Relaxed structures: MgTe

In MgTe, every Mg atom was replaced by Ca, Zn or Cd. Each began in the structure of MgTe, and the atoms and the lattice relaxed within its symmetry.

CaTe (P63/mmc), relaxed in PBEsol (GPAW):
{"group": "P6_3/mmc", "cell": {"a": 5.345, "c": 6.241}, "sites": [["Ca", "2d", "1/3", "2/3", 0.75], ["Te", "2c", "1/3", "2/3", 0.25]]}
